Relaxed structures: HfO2

In HfO2, every O atom was replaced by S or Se. Each began in the structure of HfO2, and the atoms and the lattice relaxed within its symmetry.

HfS2 (Fm-3m), unstable to distortion according to a learned potential, relaxed in PBE (GPAW):
{"group": "Fm-3m", "cell": {"a": 6.233}, "sites": [["Hf", "4a", 0, 0, 0], ["S", "8c", 0.25, 0.25, 0.25]]}

HfSe2 (Fm-3m), unstable to distortion according to a learned potential, relaxed in PBE (GPAW):
{"group": "Fm-3m", "cell": {"a": 6.562}, "sites": [["Hf", "4a", 0, 0, 0], ["Se", "8c", 0.25, 0.25, 0.25]]}
